Relaxed structures: RuPd2NiGe2

One point defect at a time was put into RuPd2NiGe2: Ni vacancy; Ru-on-Ni antisite; Ge vacancy. The perfect cell has 24 atoms. Its lattice was held, and the atoms relaxed.

A neutral Ni vacancy in RuPd2NiGe2 (P-4m2), 24-atom cell, relaxed in PBEsol:
{"group": "I-4m2", "cell": {"a": 7.269, "c": 12.824}, "sites": [["Ge", "8i", 0, 0.2373, 0.1411], ["Ge", "8i", 0, 0.2722, 0.6103], ["Ni", "2b", 0, 0, 0.5], ["Ni", "4f", 0, 0.5, 0.0226], ["Pd", "8i", 0, 0.2311, 0.3287], ["Pd", "8i", 0, 0.2516, 0.8045], ["Ru", "8g", 0.2165, 0.2165, 0]]}

A neutral Ru-on-Ni antisite in RuPd2NiGe2 (P-4m2), 24-atom cell, relaxed in PBEsol:
{"group": "I-4m2", "cell": {"a": 7.269, "c": 12.824}, "sites": [["Ge", "8i", 0, 0.249, 0.63], ["Ge", "8i", 0, 0.2682, 0.1225], ["Ni", "2b", 0, 0, 0.5], ["Ni", "4f", 0, 0.5, 0.5106], ["Pd", "8i", 0, 0.2403, 0.8191], ["Pd", "8i", 0, 0.2438, 0.3116], ["Ru", "2a", 0, 0, 0], ["Ru", "8g", 0.2425, 0.2425, 0.5]]}

A neutral Ge vacancy in RuPd2NiGe2 (P-4m2), 24-atom cell, relaxed in PBEsol:
23
Lattice="0 7.2689 0 -7.2689 0 0 3.6344 -3.6344 6.4122" pbc="T T T"
Ru -6.848 0 0.207
Ru -4.055 0 0.207
Ge -5.452 3.634 1.515
Ge -1.817 0 1.663
Ge -1.817 3.634 1.754
Pd -3.639 1.846 2.358
Pd 0.004 1.846 2.358
Pd -3.639 5.423 2.358
Pd 0.004 5.423 2.358
Pd 1.817 0 3.831
Pd 1.817 3.634 3.989
Pd -1.817 0 4.066
Pd -1.817 3.634 4.146
Ge -3.683 -1.892 4.822
Ge 0.048 -1.892 4.822
Ge -3.683 1.892 4.822
Ge 0.048 1.892 4.822
Ni -1.817 -1.605 6.289
Ru 0.28 0 6.346
Ru 3.354 0 6.346
Ni -1.817 1.605 6.289
Ni 1.817 -2.088 6.403
Ni 1.817 2.088 6.403
